Tetragonal TaW2Ti2 from first principles

TaW2Ti2 was modelled from TaW2Mo2 (I4/mmm; itself made from Mo by substitution) by replacing Mo by Ti.

Method
The DFT code relaxed the cell in r2SCAN, with the DFT code's soft PAW datasets, plane waves to 500 eV, Gaussian smearing of 0.1 eV. A copy was also relaxed with PBEsol.

Computing times, on virtual CPUs of a shared AMD EPYC server
Method | k-points | One run
r2SCAN | 11×11×11 | 68 s on 1 CPU
PBEsol | 11×11×11 | 41 s on 1 CPU
r2SCAN+SOC | 11×11×11 | 2.3 min on 1 CPU
HSE06 | 9×9×9 | 46 s on 6 CPUs
One run is the wall time to compute the 5-atom cell from scratch, at fixed geometry with those k-points, plus any analysis of its bands, orbitals and charges, which differs between methods.

The plasma energy is the unscreened one, from the bands' slopes on the Fermi surface, which was sampled on a fine grid of its own, and not on the k-mesh. It is not the plasmon's energy, which is shifted by transitions between bands. Among metals that have been measured, Drude fits to optical data mostly come within 10% of such values for simple and noble metals. They are up to about 40% lower for transition metals and their compounds, and lower still for strongly correlated ones. The mean over directions is a root mean square. Spin-orbit coupling can matter with Ta and W: in tests on metals with 5d elements, it lowered the plasma energy by 5% typically and 17% at most. The resistivity is only the part that phonons cause in a perfect, ordered crystal, by the Boltzmann equation with harmonic phonons and no thermal expansion. In tests, half of 74 compounds measured 1.1 to 2 times r2SCAN's value, or 1.2 to 2.1 times PBEsol's, in part from their defects. A quarter measured more, carbides often several times as much, and a few about a third less than was computed. Spin-orbit coupling is left out, and can matter with Ta or W: in tests with Ta, W, Re, Ir and Pt, leaving it out put the resistivity 4 to 36% low. With a mean free path under about 3 nm a real metal's resistivity begins to saturate. That is left out, and may be why PBEsol puts titanium's and vanadium's about 25% high. Vanadium's is 60% high in r2SCAN, which makes its coupling too strong. The mean over directions is the inverse of the mean conductivity, and is near a polycrystal's value.

Structure
data_TaW2Ti2
_symmetry_space_group_name_H-M 'I4/mmm'
_symmetry_Int_Tables_number 139
_cell_length_a 3.224
_cell_length_b 3.224
_cell_length_c 16.021
_cell_angle_alpha 90
_cell_angle_beta 90
_cell_angle_gamma 90
loop_
_atom_site_label
_atom_site_fract_x
_atom_site_fract_y
_atom_site_fract_z
Ti1 0 0 0.1924
Ta1 0 0 0
W1 0 0 0.3982

Properties
Formation energy (eV/atom): r2SCAN gives 0.018, PBEsol gives 0.000
Volume per atom (Å³): r2SCAN gives 16.65, PBEsol gives 16.25
Resistivity from phonons at 300 K (mean over directions), in μΩ cm: r2SCAN gives 52.7, PBEsol gives 38.1
Drude plasma energy (mean over directions), in eV: r2SCAN gives 5.28, PBEsol gives 5.54

It has no band gap in r2SCAN, and the states at the Fermi level are mainly Ti d and W d. It has none in HSE06 either.

Stability
At 0 K, r2SCAN finds no imaginary vibration in a supercell of 320 atoms.